Computed properties of CuBSe2 (P3m1)

CuBSe2 was modelled from LiBS2 (P3m1; itself made from BeO by substitution) by replacing S by Se, then replacing Li by Cu.

LDA: plane-wave DFT (VASP), gave the structure
PET-OMAD-S: machine-learned potential, relaxed for itself

Computing times, on virtual CPUs of a shared server
Method | k-points | One run
LDA (VASP) | 13×13×6 | not given
r2SCAN (GPAW) | 13×13×6 | 64 s on 6 CPUs
HSE06 (VASP) | 7×7×3 | not given
PET-OMAD-S | n/a | under 1 s on 1 CPU
One run is the wall time to compute the 4-atom cell from scratch, at fixed geometry with those k-points, plus any analysis of its bands, orbitals and charges, which differs between methods.

A machine-learned potential finds that this structure, once disturbed, distorts and gains at least 107 meV per atom. The density of states is a broadened average over interpolated bands, and can be 20% or more from the value at the Fermi level itself. The Fermi velocity is from interpolated bands, which at times puts it 10 to 20% too low.

The crystal is trigonal (P3m1). Its primitive cell in extended XYZ format, in Å:
4
Lattice="-1.7761 -3.0763 0 3.5522 0 0 0 0 6.0942" pbc="T T T"
Cu 0 -2.051 3.1
B 1.776 -1.025 0.132
Se 1.776 -1.025 2.075
Se 0 -2.051 5.387

Property | Method and value
Formation energy (eV/atom) | LDA gives 0.082, PET-OMAD-S gives 0.070
Volume per atom (Å³) | LDA gives 16.65, PET-OMAD-S gives 17.13
Bulk modulus (GPa) | PET-OMAD-S gives 86
Density of states at E_F (states/eV per atom) | LDA gives 0.26
Highest phonon at Γ (cm⁻¹) | LDA gives 666, PET-OMAD-S gives 668
Mean Fermi velocity (10⁵ m/s) | LDA gives 3.6

It has no band gap in LDA, and the states at the Fermi level are mainly Se p and Cu d.

At 0 K, LDA finds no imaginary vibration at the zone centre. In LDA it is unstable against its elements.